Relaxed structures: In3AlSb4

One point defect at a time was put into In3AlSb4: Sb-on-In antisite (site 3 of 3); Al interstitial. The perfect cell has 32 atoms. Its lattice was held, and the atoms relaxed.

A neutral Sb-on-In antisite (site 3 of 3) in In3AlSb4 (P3m1), 32-atom cell, relaxed in PBEsol (VASP):
{"group": "P3m1", "cell": {"a": 9.074, "c": 14.935}, "sites": [["Al", "1c", "2/3", "1/3", 0.9934], ["Al", "3d", 0.1662, 0.3324, 0.9915], ["In", "1a", 0, 0, 0.2383], ["In", "1a", 0, 0, 0.7507], ["In", "3d", 0.0011, 0.5006, 0.7521], ["In", "3d", 0.0028, 0.5014, 0.2357], ["In", "3d", 0.1647, 0.3294, 0.4976], ["Sb", "1a", 0, 0, 0.4274], ["Sb", "1a", 0, 0, 0.9394], ["Sb", "1c", "2/3", "1/3", 0.1736], ["Sb", "1c", "2/3", "1/3", 0.4906], ["Sb", "1c", "2/3", "1/3", 0.6888], ["Sb", "3d", 0.0165, 0.5082, 0.4245], ["Sb", "3d", 0.1658, 0.3315, 0.1708], ["Sb", "3d", 0.1668, 0.3335, 0.6856], ["Sb", "3d", 0.5001, 0.0001, 0.9415]]}

A neutral Al interstitial in In3AlSb4 (P3m1), 32-atom cell, relaxed in PBEsol (VASP):
33
Lattice="7.8583 -4.537 0 7.8583 4.537 0 0 0 14.9353" pbc="T T T"
Al 6.592 2.193 0.014
Al 6.618 -2.375 0.175
Al 2.674 -0.094 0.154
Al 10.535 -0.113 0.175
Sb 9.229 -2.374 0.929
Sb 5.337 -0.034 0.911
Sb 9.148 2.166 0.911
Sb 13.184 -0.15 1.012
In 11.793 2.259 2.508
In 9.238 -2.389 3.752
Al 13.112 -0.025 3.766
In 5.405 0.095 3.829
In 9.002 2.172 3.829
Sb 6.574 -2.38 4.694
Sb 2.695 -0.131 4.729
Sb 10.562 -0.078 4.694
Sb 6.458 2.425 4.913
In 6.6 -2.349 7.545
In 10.522 -0.085 7.545
In 2.667 -0.082 7.577
In 6.575 2.223 7.751
Sb 9.213 -2.347 8.554
Sb 5.281 -0.103 8.571
Sb 13.11 -0.022 8.6
Sb 9.236 2.181 8.571
In 9.216 -2.352 11.398
In 5.276 -0.1 11.399
In 13.111 -0.025 11.415
In 9.236 2.187 11.399
Sb 6.582 2.211 12.3
Sb 6.605 -2.339 12.429
Sb 2.667 -0.082 12.407
Sb 10.511 -0.084 12.429
